Relaxed structures: Li6CoCl8

Biaxial strain was applied to Li6CoCl8 in the (111) plane. Positive strain is tensile. The atoms and the rest of the lattice relaxed, so that the only stress is the imposed one.

Li6CoCl8 (Fm-3m), spin-polarized, relaxed in PBEsol (GPAW):
{"group": "Fm-3m", "cell": {"a": 10.136}, "sites": [["Cl", "8c", 0.25, 0.25, 0.25], ["Cl", "24e", 0, 0, 0.2378], ["Co", "4a", 0, 0, 0], ["Li", "24d", 0, 0.25, 0.25]]}

Li6CoCl8 (Fm-3m), -0.8% biaxial strain in the (111) plane, spin-polarized, relaxed in PBEsol (GPAW):
{"group": "R-3m", "cell": {"a": 7.113, "c": 17.636}, "sites": [["Cl", "6c", 0, 0, 0.2496], ["Cl", "18h", 0.0149, 0.5074, 0.7459], ["Co", "3a", 0, 0, 0], ["Li", "9d", 0, 0.5, 0.5], ["Li", "9e", 0, 0.5, 0]]}
